Relaxed structures: CrF6

Hydrostatic pressure was applied to CrF6. The atoms and the lattice relaxed at each pressure.

CrF6 (R-3), relaxed in r2SCAN+rVV10 (VASP):
{"group": "R-3", "cell": {"a": 4.691, "c": 12.878}, "sites": [["Cr", "3a", 0, 0, 0], ["F", "18f", 0.003, 0.6988, 0.0779]]}

CrF6 (R-3), relaxed in rev-vdW-DF2 (VASP):
{"group": "R-3", "cell": {"a": 4.832, "c": 13.199}, "sites": [["Cr", "3a", 0, 0, 0], ["F", "18f", 0.0042, 0.7067, 0.0765]]}

CrF6 (R-3), relaxed in LDA+U (SIESTA):
{"group": "R-3", "cell": {"a": 4.581, "c": 12.536}, "sites": [["Cr", "3a", 0, 0, 0], ["F", "18f", 0.0047, 0.6952, 0.0794]]}

CrF6 (R-3), at 2 GPa, relaxed in r2SCAN+rVV10 (VASP):
{"group": "R-3", "cell": {"a": 4.581, "c": 12.6}, "sites": [["Cr", "3a", 0, 0, 0], ["F", "18f", 0.0027, 0.6918, 0.0796]]}

CrF6 (R-3), at 2 GPa, relaxed in rev-vdW-DF2 (VASP):
{"group": "R-3", "cell": {"a": 4.671, "c": 12.81}, "sites": [["Cr", "3a", 0, 0, 0], ["F", "18f", 0.0035, 0.3068, 0.0787]]}

CrF6 (R-3), at 2 GPa, relaxed in LDA+U (SIESTA):
{"group": "R-3", "cell": {"a": 4.497, "c": 12.346}, "sites": [["Cr", "3a", 0, 0, 0], ["F", "18f", 0.0039, 0.3145, 0.0805]]}

CrF6 (R-3), at 4 GPa, relaxed in r2SCAN+rVV10 (VASP):
{"group": "R-3", "cell": {"a": 4.509, "c": 12.424}, "sites": [["Cr", "3a", 0, 0, 0], ["F", "18f", 0.0023, 0.3152, 0.0806]]}

CrF6 (R-3), at 4 GPa, relaxed in rev-vdW-DF2 (VASP):
{"group": "R-3", "cell": {"a": 4.58, "c": 12.594}, "sites": [["Cr", "3a", 0, 0, 0], ["F", "18f", 0.0029, 0.3121, 0.0799]]}

CrF6 (R-3), at 4 GPa, relaxed in LDA+U (SIESTA):
{"group": "R-3", "cell": {"a": 4.437, "c": 12.211}, "sites": [["Cr", "3a", 0, 0, 0], ["F", "18f", 0.0029, 0.3178, 0.0814]]}

CrF6 (R-3), at 6 GPa, relaxed in r2SCAN+rVV10 (VASP):
{"group": "R-3", "cell": {"a": 4.455, "c": 12.296}, "sites": [["Cr", "3a", 0, 0, 0], ["F", "18f", 0.002, 0.3185, 0.0813]]}

CrF6 (R-3), at 6 GPa, relaxed in rev-vdW-DF2 (VASP):
{"group": "R-3", "cell": {"a": 4.515, "c": 12.441}, "sites": [["Cr", "3a", 0, 0, 0], ["F", "18f", 0.0023, 0.6864, 0.0808]]}

CrF6 (R-3), at 6 GPa, relaxed in LDA+U (SIESTA):
{"group": "R-3", "cell": {"a": 4.391, "c": 12.108}, "sites": [["Cr", "3a", 0, 0, 0], ["F", "18f", 0.0027, 0.3206, 0.082]]}
